Relaxed structures: Ba2Pd4AuGe3

One point defect at a time was put into Ba2Pd4AuGe3: Ge vacancy (4-fold site); Pd-on-Ge antisite (4-fold site). The perfect cell has 30 atoms. Its lattice was held, and the atoms relaxed.

Ba2Pd4AuGe3 (P-4m2), relaxed in r2SCAN:
{"group": "P-4m2", "cell": {"a": 4.508, "c": 10.513}, "sites": [["Au", "1c", 0.5, 0.5, 0.5], ["Ba", "2g", 0, 0.5, 0.7448], ["Ge", "1d", 0, 0, 0.5], ["Ge", "2g", 0, 0.5, 0.1119], ["Pd", "1a", 0, 0, 0], ["Pd", "1b", 0.5, 0.5, 0], ["Pd", "2g", 0, 0.5, 0.3554]]}

Ba2Pd4AuGe3 (P-4m2), relaxed in PBEsol:
{"group": "P-4m2", "cell": {"a": 4.44, "c": 10.493}, "sites": [["Au", "1c", 0.5, 0.5, 0.5], ["Ba", "2g", 0, 0.5, 0.7451], ["Ge", "1d", 0, 0, 0.5], ["Ge", "2g", 0, 0.5, 0.1149], ["Pd", "1a", 0, 0, 0], ["Pd", "1b", 0.5, 0.5, 0], ["Pd", "2g", 0, 0.5, 0.3554]]}

A neutral Ge vacancy (4-fold site) in Ba2Pd4AuGe3 (P-4m2), 30-atom cell, relaxed in r2SCAN:
{"group": "C222", "cell": {"a": 6.376, "b": 19.128, "c": 10.513}, "sites": [["Au", "2c", 0, 0.5, 0.5], ["Au", "4h", 0, 0.1564, 0.5], ["Ba", "4k", 0.25, 0.25, 0.7387], ["Ba", "8l", 0.2309, 0.0775, 0.2605], ["Ge", "4h", 0, 0.3388, 0.5], ["Ge", "4k", 0.25, 0.25, 0.1215], ["Ge", "8l", 0.2476, 0.414, 0.8998], ["Pd", "2a", 0, 0, 0], ["Pd", "2b", 0, 0.5, 0], ["Pd", "4g", 0, 0.1723, 0], ["Pd", "4g", 0, 0.3287, 0], ["Pd", "4k", 0.25, 0.25, 0.3681], ["Pd", "8l", 0.2141, 0.4083, 0.6636]]}

A neutral Ge vacancy (4-fold site) in Ba2Pd4AuGe3 (P-4m2), 30-atom cell, relaxed in PBEsol:
{"group": "C222", "cell": {"a": 6.279, "b": 18.837, "c": 10.493}, "sites": [["Au", "2c", 0, 0.5, 0.5], ["Au", "4h", 0, 0.157, 0.5], ["Ba", "4k", 0.25, 0.25, 0.7399], ["Ba", "8l", 0.2315, 0.0778, 0.2607], ["Ge", "4h", 0, 0.3367, 0.5], ["Ge", "4k", 0.25, 0.25, 0.1252], ["Ge", "8l", 0.247, 0.4142, 0.8947], ["Pd", "2a", 0, 0, 0], ["Pd", "2b", 0, 0.5, 0], ["Pd", "4g", 0, 0.1714, 0], ["Pd", "4g", 0, 0.3289, 0], ["Pd", "4k", 0.25, 0.25, 0.3682], ["Pd", "8l", 0.2158, 0.4089, 0.6601]]}

A neutral Pd-on-Ge antisite (4-fold site) in Ba2Pd4AuGe3 (P-4m2), 30-atom cell, relaxed in r2SCAN:
{"group": "C222", "cell": {"a": 6.376, "b": 19.128, "c": 10.513}, "sites": [["Au", "2c", 0, 0.5, 0.5], ["Au", "4h", 0, 0.1514, 0.5], ["Ba", "4k", 0.25, 0.25, 0.7365], ["Ba", "8l", 0.2389, 0.0796, 0.2545], ["Ge", "4h", 0, 0.3387, 0.5], ["Ge", "4k", 0.25, 0.25, 0.1229], ["Ge", "8l", 0.247, 0.4134, 0.8976], ["Pd", "2a", 0, 0, 0], ["Pd", "2b", 0, 0.5, 0], ["Pd", "2d", 0, 0, 0.5], ["Pd", "4g", 0, 0.1719, 0], ["Pd", "4g", 0, 0.328, 0], ["Pd", "4k", 0.25, 0.25, 0.3763], ["Pd", "8l", 0.2252, 0.4132, 0.6606]]}

A neutral Pd-on-Ge antisite (4-fold site) in Ba2Pd4AuGe3 (P-4m2), 30-atom cell, relaxed in PBEsol:
{"group": "C222", "cell": {"a": 6.279, "b": 18.837, "c": 10.493}, "sites": [["Au", "2c", 0, 0.5, 0.5], ["Au", "4h", 0, 0.1517, 0.5], ["Ba", "4k", 0.25, 0.25, 0.7357], ["Ba", "8l", 0.2392, 0.0797, 0.2541], ["Ge", "4h", 0, 0.3389, 0.5], ["Ge", "4k", 0.25, 0.25, 0.1283], ["Ge", "8l", 0.2466, 0.413, 0.8943], ["Pd", "2a", 0, 0, 0], ["Pd", "2b", 0, 0.5, 0], ["Pd", "2d", 0, 0, 0.5], ["Pd", "4g", 0, 0.1717, 0], ["Pd", "4g", 0, 0.3273, 0], ["Pd", "4k", 0.25, 0.25, 0.3766], ["Pd", "8l", 0.2275, 0.4142, 0.6592]]}
